Crystal record: Ti2Pd2In (P4/mbm)

The starting structure is a calculated one from the Alexandria database (agm002244674).

Structure relaxed by r2SCAN in our DFT code. Also run on that structure: the hybrid HSE06 (our DFT code). Relaxed separately: PBEsol (our DFT code) and the machine-learned potential PET-MAD-S 1.6.

Computing times, on virtual CPUs of a shared AMD EPYC server
Method | k-points | One run
r2SCAN (our DFT code) | 5×5×11 | 46 s on 1 CPU
r2SCAN (VASP) | 5×5×11 | not given
PBEsol (our DFT code) | 5×5×11 | 34 s on 1 CPU
r2SCAN+SOC (our DFT code) | 5×5×11 | 2.1 min on 2 CPUs
HSE06 (our DFT code) | 5×5×10 | 96 s on 8 CPUs
HISS (our DFT code) | 5×5×10 | 1.7 min on 8 CPUs
PET-MAD-S 1.6 | n/a | under 1 s on 1 CPU
One run is the wall time to compute the 10-atom cell from scratch, at fixed geometry with those k-points, plus any analysis of its bands, orbitals and charges, which differs between methods.

HSE06 tends to make a metal's bands too wide and its moments too large, so a GGA is often nearer to measurement. The density of states is a broadened average over interpolated bands, and can be 20% or more from the value at the Fermi level itself.

Tetragonal, P4/mbm (No. 127), with a = 7.328 Å, c = 3.156 Å
Ti 4g (0.333, 0.167, 0)
Pd 4h (0.130, 0.370, 1/2)
In 2b (0, 0, 1/2)

Property | Method and value
Formation energy (eV/atom) | r2SCAN gives −0.547, PBEsol gives −0.532, PET-MAD-S 1.6 gives −0.548
Volume per atom (Å³) | r2SCAN gives 16.95, PBEsol gives 16.58, PET-MAD-S 1.6 gives 16.95
Bulk modulus (GPa) | PBEsol gives 148, PET-MAD-S 1.6 gives 135
Density of states at E_F (states/eV per atom) | r2SCAN gives 0.71, HSE06 gives 0.42, PBEsol gives 0.88
Shear modulus (GPa) | PBEsol gives 49, PET-MAD-S 1.6 gives 51
Debye temperature from elasticity (K) | PBEsol gives 315, PET-MAD-S 1.6 gives 322
Highest phonon at Γ (cm⁻¹) | PBEsol gives 272, PET-MAD-S 1.6 gives 268

It has no band gap in r2SCAN, and the states at the Fermi level are mainly Ti d. It has none in HSE06 or HISS either.

At 0 K, PBEsol finds no imaginary vibration at the zone centre, though PET-MAD-S 1.6 finds it unstable, with imaginary vibration in a supercell of 40 atoms (down to 62i cm⁻¹).